Relaxed structures from a DFT study of Ta on B's site in BP (F-43m)

They can include metastable forms and reference structures, such as a clean host or a free molecule. Learned potentials proposed many of the starting structures, and made any amorphous part.

A periodic cell (B26P27Ta, charge +2), relaxed in r2SCAN:
54
Lattice="-6.8043 0 6.8043 0 6.8043 6.8043 -6.8043 6.8043 0" pbc="T T T"
B -4.561 4.565 0.008
Ta -0.451 0.468 0.498
B -4.513 2.259 2.254
B -6.753 4.452 2.315
B -4.449 6.751 2.317
P -3.385 3.388 3.374
P -5.655 5.656 3.391
P -7.904 7.91 3.398
B -6.763 2.306 4.459
B -2.254 2.258 4.505
B -9.066 4.538 4.531
B -4.519 4.519 4.517
B -6.779 6.783 4.53
B -2.305 6.76 4.459
B -4.563 0.018 4.557
B -0.012 4.568 4.558
P -5.661 3.403 5.642
P -3.403 5.661 5.642
P -10.176 7.924 5.637
P -7.919 10.18 5.637
P -7.926 5.663 5.651
P -5.659 7.93 5.651
B -4.459 2.317 6.736
B -2.314 4.46 6.736
B -6.782 4.534 6.78
B -9.054 6.797 6.79
B -4.529 6.786 6.781
B -6.793 9.056 6.79
P -7.913 3.41 7.898
P -10.178 5.654 7.911
P -5.661 5.666 7.916
P -7.925 7.928 7.915
P -3.405 7.919 7.898
P -10.202 10.205 7.929
P -5.653 10.182 7.912
P -12.126 8.104 8.098
P -8.102 12.129 8.093
B -9.059 4.516 9.059
B -4.537 4.542 9.067
B -6.793 6.797 9.052
B -13.575 9.092 9.084
B -9.055 9.058 9.059
B -9.085 13.584 9.081
P -7.922 5.656 10.17
P -10.194 7.934 10.2
P -5.654 7.928 10.17
P -12.463 10.241 10.226
P -7.93 10.197 10.198
P -10.236 12.469 10.225
B -11.339 9.071 11.336
P -8.083 8.081 12.156
P -10.234 10.238 12.452
P -12.553 12.563 12.532
B -9.092 9.095 13.565

A periodic cell (B26P27Ta, charge -2), relaxed in r2SCAN:
54
Lattice="-6.8043 0 6.8043 0 6.8043 6.8043 -6.8043 6.8043 0" pbc="T T T"
B -6.797 4.501 2.308
B -9.085 6.797 2.304
B -4.508 6.799 2.304
B -6.794 9.095 2.308
P -3.394 3.396 3.398
P -5.668 5.668 3.397
P -7.925 7.929 3.396
B -4.532 4.536 4.547
B -6.796 6.798 4.539
B -9.061 9.06 4.546
P -5.669 3.388 5.661
P -7.933 5.664 5.662
P -3.381 5.671 5.663
P -10.211 7.926 5.663
P -5.66 7.932 5.662
P -7.923 10.208 5.661
B -6.797 4.525 6.806
B -9.073 6.798 6.806
B -4.519 6.799 6.806
B -11.316 9.087 6.806
B -6.795 9.071 6.806
B -9.081 11.313 6.806
P -7.926 3.385 7.924
P -10.213 5.668 7.924
P -5.66 5.664 7.932
P -7.933 7.933 7.932
P -3.379 7.927 7.924
P -10.198 10.2 7.899
P -5.666 10.21 7.925
P -12.344 8.065 8.087
P -8.054 12.333 8.088
B -9.064 4.532 9.071
B -6.796 6.798 9.078
B -9.066 9.066 9.069
B -4.528 9.063 9.071
B -11.33 11.334 9.069
P -7.927 5.667 10.204
P -10.2 7.913 10.19
P -5.665 7.929 10.204
P -12.481 10.202 10.19
P -7.915 10.198 10.19
P -10.197 12.487 10.19
B -9.101 6.808 11.303
B -11.331 9.067 11.335
B -6.803 9.108 11.301
B -13.593 11.293 11.301
B -9.065 11.333 11.336
B -11.296 13.593 11.304
P -8.1 8.111 12.286
P -12.295 12.288 12.287
P -10.198 10.2 12.475
Ta -6.797 6.796 13.56
B -9.102 9.107 13.591
B -11.294 11.293 13.591

A periodic cell (B26P27Ta, charge -2, atomic moments summing to 1 μB), relaxed in r2SCAN:
54
Lattice="-6.8043 0 6.8043 0 6.8043 6.8043 -6.8043 6.8043 0" pbc="T T T"
B -4.535 2.272 2.271
B -6.809 4.532 2.295
B -2.267 4.537 2.271
B -9.082 6.8 2.299
B -4.524 6.814 2.299
B -6.797 9.082 2.295
P -3.401 3.405 3.406
P -5.673 5.677 3.401
P -7.933 7.936 3.401
B -6.794 2.332 4.501
B -9.072 4.538 4.55
B -11.284 6.816 4.504
B -2.323 6.798 4.504
B -4.534 9.076 4.55
B -6.811 11.282 4.502
B -4.538 4.543 4.558
B -6.803 6.807 4.552
B -9.068 9.07 4.558
P -5.668 3.399 5.675
P -7.935 5.675 5.675
P -3.395 5.672 5.675
P -10.211 7.941 5.675
P -5.671 7.939 5.675
P -7.938 10.215 5.675
B -9.11 2.309 6.806
B -11.3 4.501 6.805
B -6.802 4.534 6.817
B -9.077 6.807 6.817
B -4.529 6.807 6.817
B -11.321 9.093 6.83
B -6.804 9.08 6.817
B -9.089 11.325 6.83
P -7.933 3.388 7.932
P -10.22 5.674 7.934
P -5.667 5.671 7.943
P -7.939 7.943 7.944
P -3.386 7.94 7.934
P -10.205 10.209 7.922
P -5.673 10.226 7.932
P -12.391 8.022 8.046
P -8.02 12.396 8.046
B -6.803 6.807 9.094
B -9.072 9.077 9.086
B -11.338 11.341 9.086
P -7.936 5.672 10.216
P -10.218 7.924 10.195
P -5.671 7.941 10.216
P -12.49 10.192 10.192
P -7.92 10.226 10.192
P -10.193 12.494 10.195
P -8.176 8.189 12.234
P -12.236 12.232 12.236
P -10.205 10.209 12.489
Ta -6.806 6.809 13.372

A periodic cell (B26P27Ta, charge -1, atomic moments summing to 0.6 μB), relaxed in r2SCAN:
54
Lattice="-6.8043 0 6.8043 0 6.8043 6.8043 -6.8043 6.8043 0" pbc="T T T"
Ta -6.801 6.8 0.026
B -0.004 2.283 2.286
B -6.788 4.524 2.289
P -3.397 3.403 3.384
P -5.661 5.683 3.382
P -7.934 7.93 3.383
B -4.529 4.547 4.531
B -6.798 6.805 4.523
B -9.068 9.066 4.531
P -3.392 5.682 5.65
P -10.205 7.931 5.649
P -5.667 7.942 5.65
P -5.667 3.398 5.653
P -7.93 5.67 5.651
P -7.928 10.214 5.652
B -4.501 2.292 6.785
B -6.799 4.53 6.794
B -2.293 4.514 6.784
B -9.067 6.805 6.794
B -4.531 6.808 6.793
B -6.797 9.083 6.794
P -7.93 3.39 7.912
P -10.199 5.672 7.915
P -5.666 5.669 7.919
P -7.929 7.943 7.919
P -3.397 7.939 7.915
P -10.201 10.208 7.896
P -5.667 10.224 7.913
P -12.299 8.086 8.088
P -8.107 12.324 8.093
B -9.06 4.537 9.06
B -4.537 4.534 9.061
B -11.283 6.808 9.106
B -6.797 6.807 9.064
B -2.312 6.806 9.107
B -9.06 9.078 9.059
B -4.537 9.075 9.058
P -7.927 5.672 10.191
P -10.182 7.929 10.196
P -5.669 7.941 10.192
P -12.493 10.198 10.18
P -7.909 10.216 10.181
P -10.218 12.49 10.196
B -6.794 4.498 11.29
B -9.088 6.813 11.306
B -4.509 6.8 11.307
B -11.335 9.076 11.328
B -6.803 9.114 11.292
B -9.066 11.342 11.327
P -8.068 8.106 12.3
P -12.33 12.308 12.298
P -10.198 10.208 12.463
B -9.108 9.103 13.582
B -11.291 11.311 13.581

A periodic cell (B26P27Ta, atomic moments summing to 1.1 μB), relaxed in r2SCAN:
54
Lattice="-6.8043 0 6.8043 0 6.8043 6.8043 -6.8043 6.8043 0" pbc="T T T"
Ta -0.679 0.652 0.685
B -2.258 4.49 2.245
B -4.467 6.757 2.304
P -3.386 3.361 3.368
P -5.658 5.632 3.376
P -7.909 7.881 3.418
B -4.524 4.497 4.517
B -6.781 6.753 4.53
B -9.061 9.035 4.505
B -4.545 9.055 4.534
B -0.018 4.57 4.585
P -5.657 3.362 5.638
P -3.388 5.631 5.638
P -10.193 7.912 5.643
P -7.938 10.168 5.645
P -7.933 5.638 5.652
P -5.666 7.905 5.652
B -6.78 4.508 6.774
B -9.065 6.777 6.792
B -4.533 6.754 6.774
B -6.803 9.037 6.791
B -11.271 9.084 6.772
B -9.112 11.245 6.776
B -4.6 11.378 6.802
P -7.91 3.398 7.881
P -10.198 5.638 7.918
P -5.667 5.641 7.915
P -7.939 7.912 7.921
P -3.424 7.884 7.884
P -10.216 10.188 7.926
P -5.666 10.172 7.917
P -12.195 8.04 8.053
P -8.069 12.167 8.06
B -4.517 9.038 9.049
B -6.803 6.777 9.053
B -9.072 9.045 9.067
B -13.549 9.094 9.109
B -6.785 11.245 9.109
B -11.351 11.324 9.075
B -9.122 13.525 9.114
P -7.939 5.638 10.175
P -10.21 7.908 10.199
P -5.664 7.915 10.174
P -12.486 10.237 10.244
P -7.932 10.181 10.197
P -10.268 12.459 10.25
B -9.105 6.763 11.263
B -6.788 9.08 11.263
B -9.081 11.32 11.337
B -4.599 6.797 11.391
P -8.059 8.035 12.19
P -10.26 10.233 12.462
P -12.618 12.591 12.589
B -9.113 9.088 13.515

A periodic cell (B26P27Ta, charge -1, atomic moments summing to 0.6 μB), relaxed in r2SCAN:
54
Lattice="-6.8043 0 6.8043 0 6.8043 6.8043 -6.8043 6.8043 0" pbc="T T T"
Ta -0.809 0.816 0.749
B -4.505 2.273 2.232
B -6.771 4.489 2.285
P -3.371 3.397 3.351
P -5.639 5.671 3.366
P -7.886 7.934 3.424
B -2.248 2.271 4.502
B -4.502 4.537 4.51
B -9.061 4.553 4.529
B -6.763 6.794 4.518
B -4.58 0.029 4.572
P -5.64 3.401 5.631
P -7.912 5.679 5.642
P -3.373 5.674 5.632
P -5.651 7.942 5.641
P -10.187 7.954 5.643
P -7.926 10.214 5.638
B -6.757 4.55 6.768
B -11.382 4.604 6.783
B -9.048 6.816 6.782
B -4.529 6.788 6.764
B -11.274 9.116 6.784
B -6.788 9.077 6.78
B -9.087 11.301 6.782
P -7.868 3.457 7.872
P -10.188 5.68 7.907
P -5.648 5.673 7.905
P -3.45 7.904 7.867
P -7.922 7.954 7.913
P -10.2 10.23 7.914
P -5.652 10.213 7.909
P -12.25 8.052 8.03
P -8.03 12.253 8.047
B -9.049 4.528 9.033
B -6.789 6.812 9.042
B -4.522 4.562 9.073
B -11.27 6.809 9.088
B -9.056 9.09 9.058
B -13.527 9.154 9.128
B -9.132 13.563 9.11
P -7.928 5.676 10.166
P -10.195 7.947 10.185
P -5.65 7.953 10.161
P -7.91 10.225 10.185
P -12.465 10.277 10.24
P -10.244 12.506 10.246
B -6.768 9.117 11.249
B -9.086 6.809 11.258
B -11.328 9.094 11.333
B -6.802 4.604 11.373
P -8.024 8.075 12.179
P -10.229 10.26 12.461
P -12.583 12.607 12.56
B -9.098 9.115 13.505

A periodic cell (B26P27Ta, charge -1, atomic moments summing to 0.6 μB), relaxed in r2SCAN:
54
Lattice="-6.8043 0 6.8043 0 6.8043 6.8043 -6.8043 6.8043 0" pbc="T T T"
B -0.105 2.268 2.324
B -2.289 4.529 2.268
B -4.544 6.721 2.316
P -3.429 3.392 3.395
P -5.713 5.645 3.391
P -7.989 7.913 3.394
B -4.571 4.537 4.536
B -6.84 6.789 4.535
B -2.291 6.794 4.549
B -9.091 9.052 4.536
B -0.026 4.532 4.555
B -4.566 9.062 4.569
P -5.703 3.396 5.639
P -10.227 7.919 5.636
P -7.971 5.652 5.66
P -3.425 5.664 5.661
P -5.704 7.924 5.671
P -7.964 10.202 5.661
B -4.507 2.304 6.699
B -6.828 4.517 6.803
B -2.269 4.552 6.786
B -9.104 6.795 6.8
B -4.566 6.79 6.803
B -6.836 9.063 6.804
B -2.308 9.069 6.794
B -4.555 11.321 6.792
Ta -13.186 7.259 7.268
P -7.969 3.382 7.929
P -10.236 5.655 7.927
P -5.699 5.661 7.929
P -7.965 7.928 7.927
P -3.428 7.921 7.931
P -10.191 10.238 7.899
P -5.703 10.201 7.928
P -7.991 12.446 7.971
P -11.874 8.558 8.534
B -4.568 4.536 9.073
B -6.834 6.793 9.072
B -2.326 6.773 9.089
B -9.086 9.065 9.072
B -4.565 9.063 9.065
B -6.85 11.308 9.084
P -7.965 5.659 10.207
P -10.212 7.916 10.235
P -5.696 7.93 10.194
P -12.522 10.215 10.237
P -7.96 10.193 10.19
P -10.244 12.467 10.191
B -4.549 6.776 11.312
B -6.848 9.08 11.311
B -9.105 11.325 11.333
P -7.99 7.969 12.415
P -12.464 12.449 12.426
P -10.234 10.197 12.477

A periodic cell (B63P64Ta, charge +1, atomic moments summing to 0.5 μB), relaxed in r2SCAN:
128
Lattice="-9.0723 0 9.0723 0 9.0723 9.0723 -9.0723 9.0723 0" pbc="T T T"
B -6.861 6.863 0.03
Ta -0.579 0.61 0.542
B -4.527 2.27 2.262
B -6.798 4.526 2.273
B -2.269 4.522 2.263
B -4.524 6.791 2.273
B -9.051 6.712 2.351
B -6.693 9.044 2.36
P -3.398 3.399 3.397
P -5.667 5.667 3.404
P -7.927 7.93 3.418
P -10.183 10.192 3.423
B -2.268 2.269 4.531
B -9.07 4.536 4.538
B -4.534 4.529 4.532
B -6.799 6.794 4.547
B -2.274 6.791 4.522
B -4.54 9.065 4.538
B -4.555 0.003 4.554
B -0.002 4.557 4.558
B -11.345 6.801 4.551
B -9.058 9.057 4.551
B -6.798 11.342 4.553
P -5.667 3.401 5.667
P -7.939 5.668 5.673
P -3.403 5.666 5.666
P -10.209 7.937 5.679
P -5.67 7.938 5.672
P -12.474 10.207 5.67
P -7.935 10.211 5.68
P -10.204 12.477 5.671
B -9.059 2.344 6.717
B -2.357 9.046 6.697
B -4.53 2.27 6.801
B -6.799 4.536 6.801
B -2.273 4.529 6.801
B -11.351 4.555 6.798
B -13.635 6.825 6.821
B -9.069 6.803 6.806
B -4.542 6.793 6.8
B -11.34 9.074 6.807
B -6.806 9.065 6.806
B -9.075 11.34 6.808
B -4.556 11.344 6.795
B -6.825 13.635 6.821
B -6.857 0.031 6.853
B -0.029 6.86 6.854
P -7.934 3.415 7.936
P -10.212 5.682 7.935
P -5.671 5.668 7.939
P -12.479 7.948 7.943
P -7.942 7.942 7.941
P -3.417 7.933 7.93
P -14.735 10.221 7.944
P -10.209 10.211 7.942
P -5.683 10.212 7.934
P -12.476 12.477 7.94
P -7.946 12.483 7.944
P -10.219 14.737 7.941
B -6.732 2.336 9.068
B -9.06 4.55 9.06
B -4.538 4.535 9.07
B -2.339 6.731 9.062
B -11.342 6.808 9.074
B -6.805 6.802 9.067
B -13.606 9.078 9.081
B -9.076 9.073 9.074
B -4.553 9.057 9.057
B -11.343 11.342 9.075
B -6.81 11.341 9.073
B -9.08 13.608 9.08
B -4.567 13.636 9.071
P -10.181 3.415 10.18
P -12.473 5.668 10.201
P -7.935 5.681 10.209
P -14.722 7.936 10.221
P -10.21 7.945 10.208
P -5.681 7.936 10.206
P -12.474 10.214 10.212
P -7.945 10.211 10.207
P -3.419 10.186 10.176
P -14.71 12.517 10.217
P -10.213 12.477 10.212
P -5.672 12.477 10.202
P -12.516 14.711 10.212
P -7.939 14.731 10.22
P -16.693 10.326 10.389
P -10.324 16.724 10.359
B -6.801 4.553 11.349
B -9.075 6.807 11.338
B -4.551 6.803 11.346
B -11.344 9.073 11.343
B -6.809 9.074 11.337
B -9.076 11.342 11.342
B -11.347 13.606 11.348
B -13.605 11.343 11.351
B -18.093 11.362 11.379
B -11.36 18.116 11.368
P -10.203 5.667 12.468
P -12.476 7.939 12.475
P -7.946 7.948 12.476
P -14.698 10.208 12.526
P -10.215 10.215 12.472
P -5.668 10.207 12.467
P -16.995 12.508 12.51
P -12.482 12.485 12.481
P -7.941 12.477 12.475
P -10.21 14.706 12.521
P -14.757 14.763 12.498
P -12.502 17.004 12.503
B -6.824 6.823 13.63
B -9.082 9.08 13.604
B -11.351 11.345 13.605
B -6.798 11.343 13.597
B -13.619 13.619 13.617
P -10.222 7.937 14.721
P -12.528 10.207 14.696
P -7.941 10.223 14.727
P -10.214 12.523 14.705
P -14.759 12.502 14.756
P -17.034 14.786 14.779
P -12.501 14.763 14.756
P -14.781 17.035 14.776
P -10.401 10.37 16.66
P -12.52 12.518 16.992
P -14.787 14.79 17.031
P -17.131 17.142 17.125
B -11.381 11.374 18.075

A periodic cell (B63P64Ta, charge +2), relaxed in r2SCAN:
128
Lattice="-9.0723 0 9.0723 0 9.0723 9.0723 -9.0723 9.0723 0" pbc="T T T"
B -4.553 4.555 0.007
B -6.843 6.845 0.033
Ta -0.497 0.513 0.5
B -4.53 2.272 2.272
B -6.795 4.527 2.275
B -2.27 4.532 2.272
B -4.526 6.796 2.275
B -9.041 6.715 2.352
B -6.714 9.041 2.352
P -3.399 3.4 3.402
P -5.665 5.666 3.403
P -7.93 7.931 3.426
P -10.188 10.188 3.423
B -6.795 2.275 4.527
B -2.27 2.272 4.532
B -9.059 4.538 4.536
B -4.534 4.535 4.535
B -6.796 6.797 4.545
B -2.273 6.797 4.527
B -4.536 9.06 4.537
B -4.553 0.006 4.555
B -0.006 4.555 4.556
B -11.343 6.802 4.554
B -9.06 9.062 4.553
B -6.801 11.345 4.554
P -5.665 3.402 5.667
P -7.937 5.672 5.673
P -3.401 5.666 5.667
P -10.209 7.936 5.682
P -5.672 7.937 5.673
P -12.47 10.202 5.671
P -7.936 10.209 5.682
P -10.202 12.471 5.672
B -9.04 2.353 6.713
B -2.352 9.04 6.714
B -6.842 0.033 6.844
B -4.526 2.275 6.797
B -6.796 4.544 6.797
B -2.274 4.527 6.797
B -11.343 4.553 6.803
B -13.627 6.821 6.822
B -9.068 6.806 6.806
B -4.543 6.797 6.797
B -0.033 6.843 6.844
B -11.34 9.075 6.81
B -6.805 9.07 6.807
B -9.074 11.341 6.81
B -4.552 11.345 6.803
B -6.82 13.629 6.822
P -7.93 3.423 7.933
P -10.208 5.68 7.937
P -5.672 5.672 7.939
P -12.475 7.943 7.945
P -7.939 7.94 7.941
P -3.423 7.93 7.933
P -14.723 10.215 7.937
P -10.206 10.207 7.943
P -5.679 10.209 7.938
P -12.471 12.471 7.939
P -7.942 12.476 7.945
P -10.214 14.724 7.937
B -6.713 2.351 9.043
B -2.349 6.715 9.043
B -4.535 4.538 9.061
B -9.06 4.552 9.062
B -11.339 6.809 9.076
B -6.805 6.807 9.07
B -13.603 9.079 9.08
B -9.073 9.074 9.074
B -4.55 9.062 9.062
B -11.34 11.341 9.075
B -6.808 11.341 9.076
B -9.078 13.604 9.08
P -10.187 3.422 10.19
P -12.47 5.669 10.205
P -7.935 5.681 10.21
P -14.723 7.935 10.216
P -10.206 7.941 10.208
P -5.679 7.936 10.211
P -12.47 10.21 10.211
P -7.941 10.207 10.208
P -3.42 10.187 10.19
P -14.702 12.521 10.214
P -10.209 12.471 10.211
P -5.669 12.471 10.204
P -12.519 14.703 10.215
P -7.934 14.724 10.216
P -16.676 10.371 10.372
P -10.368 16.677 10.37
B -6.801 4.553 11.345
B -9.074 6.809 11.341
B -4.552 6.801 11.345
B -11.34 9.074 11.341
B -6.808 9.075 11.342
B -13.601 11.347 11.346
B -9.073 11.341 11.342
B -11.345 13.601 11.346
B -18.117 11.363 11.364
B -11.359 18.117 11.362
P -10.202 5.669 12.472
P -12.471 7.937 12.472
P -7.942 7.942 12.477
P -14.703 10.214 12.521
P -10.209 10.21 12.472
P -5.668 10.203 12.472
P -16.994 12.504 12.505
P -12.481 12.481 12.482
P -7.937 12.471 12.472
P -10.213 14.704 12.521
P -14.755 14.755 12.498
P -12.502 16.995 12.504
B -6.82 6.821 13.629
B -9.077 9.079 13.604
B -11.345 11.347 13.602
B -13.616 13.617 13.619
P -10.214 7.934 14.725
P -12.52 10.215 14.703
P -7.934 10.214 14.724
P -10.213 12.521 14.703
P -14.755 12.497 14.758
P -17.023 14.773 14.775
P -12.496 14.755 14.757
P -14.772 17.024 14.774
P -10.374 10.374 16.67
P -12.502 12.503 16.997
P -14.773 14.773 17.027
P -17.107 17.106 17.107
B -11.36 11.362 18.119

A periodic cell (B63P64Ta, atomic moments summing to 1.2 μB), relaxed in r2SCAN:
128
Lattice="-9.0723 0 9.0723 0 9.0723 9.0723 -9.0723 9.0723 0" pbc="T T T"
B -2.323 2.323 0.004
B -4.537 4.537 0.001
B -6.753 6.753 0.002
B -2.321 0.002 2.32
B -0.004 2.323 2.321
B -9.07 6.753 2.319
B -6.751 9.068 2.321
P -3.401 3.4 3.401
P -5.671 5.67 3.401
P -7.94 7.938 3.409
P -10.206 10.204 3.408
B -4.536 0 4.536
B -9.072 4.537 4.536
B -4.536 4.537 4.536
B -0.001 4.537 4.536
B -11.341 6.805 4.539
B -6.805 6.805 4.538
B -9.072 9.073 4.539
B -4.536 9.07 4.536
B -11.34 11.34 4.538
B -6.804 11.342 4.54
P -5.671 3.4 5.671
P -7.938 5.669 5.67
P -3.401 5.67 5.671
P -10.207 7.937 5.672
P -5.671 7.937 5.671
P -12.474 10.204 5.67
P -7.938 10.206 5.671
P -10.206 12.473 5.67
B -9.068 2.324 6.749
B -2.323 9.067 6.75
B -6.752 0.002 6.752
B -11.342 4.541 6.803
B -6.805 4.539 6.804
B -2.268 4.535 6.804
B -13.605 6.805 6.804
B -9.072 6.805 6.804
B -4.539 6.805 6.804
B -0.002 6.753 6.752
B -11.34 9.073 6.804
B -6.805 9.072 6.804
B -13.607 11.34 6.804
B -9.073 11.341 6.804
B -4.541 11.342 6.803
B -6.804 13.605 6.804
P -7.939 3.409 7.939
P -10.207 5.671 7.938
P -5.67 5.669 7.939
P -12.472 7.937 7.938
P -7.938 7.938 7.938
P -3.41 7.937 7.94
P -14.736 10.203 7.939
P -10.206 10.205 7.938
P -5.672 10.205 7.938
P -12.474 12.473 7.938
P -7.938 12.472 7.938
P -10.205 14.735 7.939
Ta -9.071 0.007 9.07
B -6.75 2.323 9.069
B -9.072 4.54 9.072
B -4.536 4.537 9.071
B -11.34 6.805 9.073
B -6.805 6.805 9.072
B -2.32 6.753 9.07
B -13.605 9.073 9.072
B -9.073 9.073 9.072
B -4.54 9.072 9.072
B -11.34 11.341 9.072
B -6.805 11.34 9.073
B -9.073 13.605 9.072
P -10.205 3.408 10.205
P -12.474 5.669 10.206
P -7.938 5.671 10.207
P -14.735 7.938 10.204
P -10.206 7.937 10.206
P -5.672 7.937 10.207
P -12.472 10.206 10.207
P -7.938 10.205 10.206
P -3.409 10.203 10.205
P -14.714 12.501 10.202
P -10.207 12.471 10.207
P -5.67 12.473 10.206
P -12.501 14.715 10.201
P -7.939 14.735 10.205
P -16.818 10.396 10.398
P -10.389 16.827 10.389
B -11.34 4.539 11.34
B -6.803 4.541 11.341
B -13.606 6.805 11.34
B -9.073 6.805 11.34
B -4.54 6.805 11.341
B -11.34 9.072 11.34
B -6.805 9.073 11.34
B -13.604 11.342 11.341
B -9.072 11.34 11.34
B -4.539 11.34 11.34
B -11.341 13.605 11.34
B -6.805 13.607 11.34
P -10.206 5.669 12.474
P -12.474 7.936 12.474
P -7.938 7.937 12.473
P -14.714 10.202 12.502
P -10.207 10.206 12.472
P -5.67 10.204 12.474
P -17.015 12.501 12.502
P -12.474 12.474 12.474
P -7.938 12.473 12.474
P -14.743 14.743 12.474
P -10.202 14.715 12.5
P -12.501 17.016 12.501
B -11.34 6.805 13.606
B -6.804 6.805 13.605
B -9.073 9.073 13.605
B -11.342 11.342 13.603
B -6.805 11.34 13.606
B -13.609 13.609 13.608
P -10.205 7.937 14.735
P -12.503 10.203 14.714
P -7.939 10.203 14.735
P -14.743 12.474 14.743
P -10.203 12.502 14.714
P -17.015 14.715 14.716
P -12.474 14.743 14.742
P -14.716 17.015 14.716
P -10.401 10.399 16.815
P -16.827 16.826 16.826
P -12.503 12.502 17.014
P -14.716 14.715 17.015

A periodic cell (B63P64Ta, charge +1, atomic moments summing to 0.6 μB), relaxed in r2SCAN:
128
Lattice="-9.0723 0 9.0723 0 9.0723 9.0723 -9.0723 9.0723 0" pbc="T T T"
B -4.568 4.567 0.002
B -6.862 6.863 0.028
Ta -0.586 0.603 0.531
B -4.527 2.27 2.263
B -6.798 4.529 2.272
B -2.269 4.524 2.263
B -9.051 6.712 2.346
B -4.527 6.795 2.272
B -6.702 9.044 2.352
P -3.398 3.397 3.397
P -5.667 5.666 3.403
P -7.929 7.928 3.416
P -10.187 10.186 3.422
B -6.797 2.274 4.525
B -2.268 2.271 4.532
B -9.069 4.541 4.537
B -4.533 4.533 4.533
B -6.799 6.798 4.545
B -2.273 6.794 4.524
B -9.059 9.059 4.549
B -4.54 9.067 4.538
B -4.559 0.007 4.559
B -0.004 4.562 4.56
B -11.346 6.803 4.552
B -6.802 11.346 4.553
P -5.667 3.401 5.667
P -7.938 5.669 5.675
P -3.402 5.665 5.667
P -10.209 7.937 5.679
P -5.672 7.935 5.675
P -12.473 10.205 5.672
P -7.937 10.209 5.68
P -10.205 12.475 5.672
B -9.051 2.349 6.71
B -2.354 9.043 6.701
B -4.531 2.273 6.802
B -6.799 4.538 6.802
B -2.272 4.532 6.802
B -11.35 4.556 6.801
B -13.634 6.825 6.821
B -9.07 6.807 6.806
B -4.541 6.797 6.802
B -11.341 9.076 6.809
B -6.807 9.07 6.806
B -9.075 11.342 6.809
B -4.557 11.349 6.801
B -6.825 13.635 6.822
B -6.856 0.031 6.852
B -0.03 6.86 6.854
P -7.933 3.411 7.935
P -10.21 5.68 7.936
P -5.671 5.669 7.94
P -12.479 7.945 7.944
P -7.941 7.94 7.941
P -3.414 7.93 7.933
P -14.734 10.216 7.942
P -10.209 10.209 7.942
P -5.681 10.21 7.936
P -12.474 12.475 7.941
P -7.946 12.48 7.944
P -10.217 14.735 7.942
B -6.73 2.337 9.065
B -4.537 4.539 9.073
B -9.058 4.551 9.058
B -2.336 6.732 9.064
B -11.342 6.809 9.075
B -6.806 6.806 9.07
B -13.606 9.079 9.08
B -9.075 9.075 9.074
B -4.551 9.058 9.057
B -11.342 11.344 9.076
B -6.81 11.343 9.074
B -9.08 13.609 9.08
P -10.18 3.417 10.178
P -12.473 5.668 10.203
P -7.936 5.679 10.208
P -14.725 7.934 10.217
P -10.209 7.942 10.208
P -5.679 7.936 10.208
P -12.474 10.211 10.211
P -7.943 10.209 10.208
P -3.419 10.182 10.18
P -14.712 12.514 10.214
P -10.212 12.475 10.211
P -5.671 12.474 10.203
P -12.512 14.714 10.214
P -7.937 14.729 10.217
P -16.698 10.328 10.378
P -10.326 16.719 10.36
B -6.803 4.552 11.348
B -9.075 6.809 11.339
B -4.551 6.804 11.347
B -11.343 9.076 11.342
B -6.809 9.075 11.339
B -13.604 11.348 11.348
B -9.077 11.344 11.341
B -11.347 13.606 11.348
B -18.1 11.364 11.374
B -11.366 18.108 11.371
P -10.204 5.666 12.468
P -12.474 7.938 12.473
P -7.945 7.944 12.476
P -14.705 10.211 12.52
P -10.212 10.212 12.472
P -5.668 10.205 12.468
P -17.001 12.506 12.509
P -12.482 12.483 12.48
P -7.94 12.475 12.473
P -10.212 14.709 12.517
P -14.758 14.758 12.497
P -12.505 17.002 12.506
B -6.823 6.823 13.631
B -9.08 9.08 13.603
B -11.349 11.349 13.603
B -13.619 13.62 13.618
P -10.218 7.934 14.721
P -12.524 10.211 14.704
P -7.937 10.217 14.725
P -10.213 12.522 14.706
P -14.76 12.499 14.757
P -17.032 14.784 14.781
P -12.498 14.76 14.756
P -14.781 17.032 14.779
P -10.39 10.373 16.649
P -12.519 12.517 16.998
P -14.787 14.787 17.029
P -17.136 17.139 17.129
B -11.377 11.371 18.079

A periodic cell (B26P27Ta, charge +1, atomic moments summing to 0.6 μB), relaxed in r2SCAN:
54
Lattice="-6.8043 0 6.8043 0 6.8043 6.8043 -6.8043 6.8043 0" pbc="T T T"
B -2.253 2.258 0.008
Ta -6.558 6.493 0.3
B -2.341 0.045 2.316
B -4.545 2.293 2.253
B -6.825 4.522 2.303
P -3.412 3.419 3.381
P -5.683 5.703 3.402
P -7.94 7.947 3.394
B -4.49 0.039 4.461
B -6.788 2.257 4.548
B -2.276 2.28 4.522
B -9.066 4.54 4.542
B -4.545 4.547 4.523
B -6.815 6.821 4.538
B -4.529 9.071 4.542
B -2.242 6.793 4.553
P -3.413 5.679 5.65
P -7.936 10.205 5.649
P -5.676 3.415 5.655
P -7.94 5.679 5.664
P -10.203 7.944 5.653
P -5.671 7.946 5.662
B -4.5 2.314 6.769
B -6.805 4.545 6.8
B -2.335 4.48 6.758
B -9.073 6.819 6.795
B -4.541 6.809 6.798
B -6.813 9.078 6.793
P -7.939 3.414 7.925
P -10.207 5.7 7.922
P -5.672 5.676 7.924
P -7.939 7.945 7.926
P -3.42 7.954 7.92
P -10.208 10.189 7.932
P -5.694 10.221 7.912
P -12.277 8.199 8.123
P -8.276 12.267 8.133
B -6.824 2.326 9.109
B -9.083 4.545 9.056
B -4.542 4.542 9.065
B -11.287 6.839 9.129
B -6.804 6.81 9.058
B -9.056 9.068 9.086
P -7.946 5.675 10.176
P -10.154 7.933 10.248
P -5.674 7.957 10.175
P -12.477 10.199 10.192
P -7.926 10.182 10.234
P -10.209 12.486 10.203
B -6.825 4.485 11.255
P -12.316 12.32 12.144
P -7.905 7.907 12.463
P -10.185 10.192 12.467
B -11.325 11.341 13.582
